Rb2GeBr2I2 (I4/mmm)

The starting structure is a calculated one from the Open Quantum Materials Database.

Structure relaxed by HSE06 in our DFT code. Also run on that structure: r2SCAN+SOC (our DFT code). Relaxed separately: r2SCAN (our DFT code) and the machine-learned potential PET-OMat-S+D3(BJ).

Computing times, on virtual CPUs of a shared Intel Xeon server
Method | k-points | One run
HSE06 (our DFT code) | 5×5×5 | 79 s on 4 CPUs
r2SCAN (our DFT code) | 5×5×5 | 70 s on 1 CPU
r2SCAN+SOC (our DFT code) | 5×5×5 | 57 s on 2 CPUs
TM (VASP) | 5×5×5 | not given
PET-OMat-S+D3(BJ) | n/a | under 1 s on 1 CPU
One run is the wall time to compute the 7-atom cell from scratch, at fixed geometry with those k-points, plus any analysis of its bands, orbitals and charges, which differs between methods.

The formation energy's elemental references include the Br2 molecule and the I2 molecule.

Tetragonal, I4/mmm (No. 139), with a = 5.524 Å, c = 18.511 Å
Ge 2a (0, 0, 0)
Br 4c (0, 1/2, 0)
Rb 4e (0, 0, 0.3657)
I 4e (0, 0, 0.1629)

Ge has 4 Br at 2.76 and 2 I at 3.01 Å.

Band gap (eV): HSE06 gives 1.76, r2SCAN gives 1.36, r2SCAN+SOC gives 1.32
Formation energy (eV/atom): HSE06 gives −1.283, r2SCAN gives −1.402, PET-OMat-S+D3(BJ) gives −1.411
Volume per atom (Å³): HSE06 gives 40.35, r2SCAN gives 39.61, PET-OMat-S+D3(BJ) gives 39.11
Bulk modulus (GPa): PET-OMat-S+D3(BJ) gives 17
Harmonic-mean electron mass (m_e): r2SCAN gives 0.193, r2SCAN+SOC gives 0.187
Harmonic-mean hole mass (m_e): r2SCAN gives 0.18, r2SCAN+SOC gives 0.19
Shear modulus (GPa): PET-OMat-S+D3(BJ) gives 6
Debye temperature from elasticity (K): PET-OMat-S+D3(BJ) gives 125

In HSE06 the gap is direct.

At 0 K, PBEsol in our DFT code finds no imaginary vibration at the zone centre, though PET-OMat-S+D3(BJ) finds it unstable, with imaginary vibration at the zone centre (down to 36i cm⁻¹).